Na6CSe (P-6m2)

This crystal was built from Na6CTe (P-6m2; itself made from Na3Sb by substitution) by replacing Te by Se.

Method
Structure relaxed by PBEsol in the program Quantum ESPRESSO. Relaxed separately: the machine-learned potential PET-MAD-S 1.6.

Computing times, on virtual CPUs of a shared server
Method | k-points | One run
PBEsol (Quantum ESPRESSO) | 9×9×4 | 1.9 min on 2 CPUs
revTPSS (VASP) | 9×9×4 | not given
PET-MAD-S 1.6 | n/a | under 1 s on 1 CPU
One run is the wall time to compute the 8-atom cell from scratch, at fixed geometry with those k-points, plus any analysis of its bands, orbitals and charges, which differs between methods.

A machine-learned potential finds that this structure, once disturbed, distorts and gains at least 44 meV per atom. The density of states is a broadened average over interpolated bands, and can be 20% or more from the value at the Fermi level itself. The formation energy's elemental references include diamond-cubic C.

Properties
Property | PBEsol | PET-MAD-S 1.6
Formation energy (eV/atom) | 0.155 | 0.040
Volume per atom (Å³) | 22.45 | 22.27
Density of states at E_F (states/eV per atom) | 0.22 | n/a

It has no band gap in PBEsol, and the states at the Fermi level are mainly C p. Local-orbital PBE in the program CP2K has no result, as its relaxation didn't settle in 14 steps.

Stability
At 0 K, PET-MAD-S 1.6 finds it unstable against strain. In PBEsol it is unstable against its elements.

Structure
The crystal is hexagonal, P-6m2 (No. 187), with a = 4.868 Å, c = 8.749 Å. Its sites are C 1f (2/3, 1/3, 1/2); Na 2h (1/3, 2/3, 0.347), 2i (2/3, 1/3, 0.214), 1a (0, 0, 0), 1b (0, 0, 1/2); Se 1c (1/3, 2/3, 0).